Relaxed structures: ScGe2GaSe5

In ScGe2GaSe5, every Sc atom was replaced by Y, In or Bi. Each began in the structure of ScGe2GaSe5, and the atoms and the lattice relaxed within its symmetry.

ScGe2GaSe5 (P3m1), unstable to distortion according to a learned potential, relaxed in rVV10:
{"group": "P3m1", "cell": {"a": 3.938, "c": 15.893}, "sites": [["Ga", "1a", 0, 0, 0.6676], ["Ge", "1b", "1/3", "2/3", 0.1025], ["Ge", "1c", "2/3", "1/3", 0.8878], ["Sc", "1a", 0, 0, 0.3261], ["Se", "1a", 0, 0, 0.0022], ["Se", "1b", "1/3", "2/3", 0.4126], ["Se", "1b", "1/3", "2/3", 0.7892], ["Se", "1c", "2/3", "1/3", 0.2179], ["Se", "1c", "2/3", "1/3", 0.5941]]}

YGe2GaSe5 (P3m1), held on the lattice of ScGe2GaSe5, relaxed in rVV10:
{"group": "P3m1", "cell": {"a": 3.938, "c": 15.895}, "sites": [["Ga", "1a", 0, 0, 0.6687], ["Ge", "1b", "1/3", "2/3", 0.0971], ["Ge", "1c", "2/3", "1/3", 0.8856], ["Se", "1a", 0, 0, 0.9983], ["Se", "1b", "1/3", "2/3", 0.4263], ["Se", "1b", "1/3", "2/3", 0.7886], ["Se", "1c", "2/3", "1/3", 0.2108], ["Se", "1c", "2/3", "1/3", 0.5962], ["Y", "1a", 0, 0, 0.3283]]}
